Trigonal Cu6Sn from first principles

Cu6Sn was derived from Ag6Sn (R-3m) by replacing Ag by Cu.

r2SCAN: meta-GGA DFT (VASP), gave the structure
PET-OMat-S: machine-learned potential, relaxed for itself

Computing times, on virtual CPUs of a shared AMD EPYC server
Method | k-points | One run
r2SCAN (VASP) | 9×9×9 | not given
r2SCAN (GPAW) | 9×9×9 | 3.9 min on 8 CPUs
MS0 (VASP) | 9×9×9 | not given
LAK (VASP) | 9×9×9 | not given
PET-OMat-S | n/a | under 1 s on 1 CPU
One run is the wall time to compute the 7-atom cell from scratch, at fixed geometry with those k-points, plus any analysis of its bands, orbitals and charges, which differs between methods.

A machine-learned potential finds that this structure, once disturbed, distorts and gains at least 26 meV per atom. The density of states is a broadened average over interpolated bands, and can be 20% or more from the value at the Fermi level itself.

The crystal is trigonal (R-3m). Its primitive cell in extended XYZ format, in Å:
7
Lattice="2.08 3.6027 0 -2.08 3.6027 0 0 -2.4018 6.0861" pbc="T T T"
Cu 0 0 2.635
Cu 0 4.804 3.451
Cu 0 0 5.056
Cu 0 4.804 1.03
Cu 0 2.402 1.809
Cu 0 2.402 4.277
Sn 0 0 0

Formation energy (eV/atom): r2SCAN gives 0.062, PET-OMat-S gives 0.045
Volume per atom (Å³): r2SCAN gives 13.03, PET-OMat-S gives 13.39
Density of states at E_F (states/eV per atom): r2SCAN gives 0.28

It has no band gap in r2SCAN.

At 0 K, PET-OMat-S finds almost no stiffness against one strain. In r2SCAN it is unstable against its elements.